Relaxed structures: Ru3Cu

The amount of Ag in Ru3Cu was varied, by putting it in place of one Cu atom in cells of 36 and 16 atoms. In each cell the atoms and the lattice relaxed.

Ag substituting for Cu in Ru3Cu (P-6m2), 11.1% Ag, relaxed in PBE (VASP):
{"group": "P-6m2", "cell": {"a": 8.122, "c": 8.621}, "sites": [["Ag", "1b", 0, 0, 0.5], ["Cu", "1d", "1/3", "2/3", 0.5], ["Cu", "1f", "2/3", "1/3", 0.5], ["Cu", "6m", 0.3387, 0.0002, 0.5], ["Ru", "1a", 0, 0, 0], ["Ru", "1c", "1/3", "2/3", 0], ["Ru", "1e", "2/3", "1/3", 0], ["Ru", "6l", 0.0004, 0.3344, 0], ["Ru", "6n", 0.2222, 0.4445, 0.2439], ["Ru", "6n", 0.2249, 0.1125, 0.2402], ["Ru", "6n", 0.5556, 0.1112, 0.2434]]}

Ag substituting for Cu in Ru3Cu (P-6m2), 25% Ag, relaxed in PBE (VASP):
{"group": "P-6m2", "cell": {"a": 5.426, "c": 8.69}, "sites": [["Ag", "1b", 0, 0, 0.5], ["Cu", "3k", 0.5006, 0.0012, 0.5], ["Ru", "1a", 0, 0, 0], ["Ru", "2h", "1/3", "2/3", 0.2428], ["Ru", "3j", 0.0018, 0.5009, 0], ["Ru", "6n", 0.3377, 0.1688, 0.239]]}
